Relaxed structures: Cs3Au2I

A uniaxial stress strained Cs3Au2I along [001]. Positive strain is tensile. Indices refer to the conventional cell of the ordered crystal (Immm). The atoms and the rest of the lattice relaxed, so that the only stress is the imposed one.

Cs3Au2I (Immm), relaxed in r2SCAN+SOC:
{"group": "Immm", "cell": {"a": 5.255, "b": 7.496, "c": 15.802}, "sites": [["Au", "4j", 0, 0.5, 0.3363], ["Cs", "2a", 0, 0, 0], ["Cs", "4i", 0, 0, 0.3225], ["I", "2d", 0, 0.5, 0]]}

Cs3Au2I (Immm), -1% uniaxial strain along [001], relaxed in HSE06:
{"group": "Immm", "cell": {"a": 5.39, "b": 7.622, "c": 15.945}, "sites": [["Au", "4j", 0, 0.5, 0.3348], ["Cs", "2a", 0, 0, 0], ["Cs", "4i", 0, 0, 0.3262], ["I", "2d", 0, 0.5, 0]]}

Cs3Au2I (Immm), -1% uniaxial strain along [001], relaxed in PBEsol:
{"group": "Immm", "cell": {"a": 5.186, "b": 7.356, "c": 15.34}, "sites": [["Au", "4j", 0, 0.5, 0.3367], ["Cs", "2a", 0, 0, 0], ["Cs", "4i", 0, 0, 0.3221], ["I", "2d", 0, 0.5, 0]]}

Cs3Au2I (Immm), -1% uniaxial strain along [001], relaxed in r2SCAN:
{"group": "Immm", "cell": {"a": 5.3, "b": 7.504, "c": 15.659}, "sites": [["Au", "4j", 0, 0.5, 0.3364], ["Cs", "2a", 0, 0, 0], ["Cs", "4i", 0, 0, 0.3225], ["I", "2d", 0, 0.5, 0]]}

Cs3Au2I (Immm), -1% uniaxial strain along [001], relaxed in r2SCAN+SOC:
{"group": "Immm", "cell": {"a": 5.293, "b": 7.497, "c": 15.646}, "sites": [["Au", "4j", 0, 0.5, 0.3365], ["Cs", "2a", 0, 0, 0], ["Cs", "4i", 0, 0, 0.3223], ["I", "2d", 0, 0.5, 0]]}

Cs3Au2I (Immm), -2% uniaxial strain along [001], relaxed in HSE06:
{"group": "Immm", "cell": {"a": 5.423, "b": 7.624, "c": 15.784}, "sites": [["Au", "4j", 0, 0.5, 0.3349], ["Cs", "2a", 0, 0, 0], ["Cs", "4i", 0, 0, 0.326], ["I", "2d", 0, 0.5, 0]]}

Cs3Au2I (Immm), -2% uniaxial strain along [001], relaxed in PBEsol:
{"group": "Immm", "cell": {"a": 5.224, "b": 7.357, "c": 15.185}, "sites": [["Au", "4j", 0, 0.5, 0.3369], ["Cs", "2a", 0, 0, 0], ["Cs", "4i", 0, 0, 0.3219], ["I", "2d", 0, 0.5, 0]]}

Cs3Au2I (Immm), -2% uniaxial strain along [001], relaxed in r2SCAN:
{"group": "Immm", "cell": {"a": 5.338, "b": 7.505, "c": 15.501}, "sites": [["Au", "4j", 0, 0.5, 0.3366], ["Cs", "2a", 0, 0, 0], ["Cs", "4i", 0, 0, 0.3223], ["I", "2d", 0, 0.5, 0]]}

Cs3Au2I (Immm), -2% uniaxial strain along [001], relaxed in r2SCAN+SOC:
{"group": "Immm", "cell": {"a": 5.331, "b": 7.498, "c": 15.488}, "sites": [["Au", "4j", 0, 0.5, 0.3367], ["Cs", "2a", 0, 0, 0], ["Cs", "4i", 0, 0, 0.3221], ["I", "2d", 0, 0.5, 0]]}

Cs3Au2I (Immm), -3% uniaxial strain along [001], relaxed in HSE06:
{"group": "Immm", "cell": {"a": 5.457, "b": 7.626, "c": 15.623}, "sites": [["Au", "4j", 0, 0.5, 0.335], ["Cs", "2a", 0, 0, 0], ["Cs", "4i", 0, 0, 0.3258], ["I", "2d", 0, 0.5, 0]]}

Cs3Au2I (Immm), -3% uniaxial strain along [001], relaxed in PBEsol:
{"group": "Immm", "cell": {"a": 5.261, "b": 7.357, "c": 15.03}, "sites": [["Au", "4j", 0, 0.5, 0.3371], ["Cs", "2a", 0, 0, 0], ["Cs", "4i", 0, 0, 0.3217], ["I", "2d", 0, 0.5, 0]]}

Cs3Au2I (Immm), -3% uniaxial strain along [001], relaxed in r2SCAN:
{"group": "Immm", "cell": {"a": 5.376, "b": 7.505, "c": 15.343}, "sites": [["Au", "4j", 0, 0.5, 0.3368], ["Cs", "2a", 0, 0, 0], ["Cs", "4i", 0, 0, 0.3221], ["I", "2d", 0, 0.5, 0]]}

Cs3Au2I (Immm), -3% uniaxial strain along [001], relaxed in r2SCAN+SOC:
{"group": "Immm", "cell": {"a": 5.369, "b": 7.498, "c": 15.33}, "sites": [["Au", "4j", 0, 0.5, 0.3369], ["Cs", "2a", 0, 0, 0], ["Cs", "4i", 0, 0, 0.3219], ["I", "2d", 0, 0.5, 0]]}

Cs3Au2I (Immm), -3% uniaxial strain along [001], other dimensions held, relaxed in HSE06:
{"group": "Immm", "cell": {"a": 5.358, "b": 7.619, "c": 15.623}, "sites": [["Au", "4j", 0, 0.5, 0.3354], ["Cs", "2a", 0, 0, 0], ["Cs", "4i", 0, 0, 0.3254], ["I", "2d", 0, 0.5, 0]]}

Cs3Au2I (Immm), -3% uniaxial strain along [001], other dimensions held, relaxed in PBEsol:
{"group": "Immm", "cell": {"a": 5.149, "b": 7.354, "c": 15.03}, "sites": [["Au", "4j", 0, 0.5, 0.3376], ["Cs", "2a", 0, 0, 0], ["Cs", "4i", 0, 0, 0.3212], ["I", "2d", 0, 0.5, 0]]}

Cs3Au2I (Immm), -3% uniaxial strain along [001], other dimensions held, relaxed in r2SCAN:
{"group": "Immm", "cell": {"a": 5.262, "b": 7.503, "c": 15.343}, "sites": [["Au", "4j", 0, 0.5, 0.3373], ["Cs", "2a", 0, 0, 0], ["Cs", "4i", 0, 0, 0.3217], ["I", "2d", 0, 0.5, 0]]}

Cs3Au2I (Immm), -3% uniaxial strain along [001], other dimensions held, relaxed in r2SCAN+SOC:
{"group": "Immm", "cell": {"a": 5.254, "b": 7.496, "c": 15.33}, "sites": [["Au", "4j", 0, 0.5, 0.3373], ["Cs", "2a", 0, 0, 0], ["Cs", "4i", 0, 0, 0.3215], ["I", "2d", 0, 0.5, 0]]}
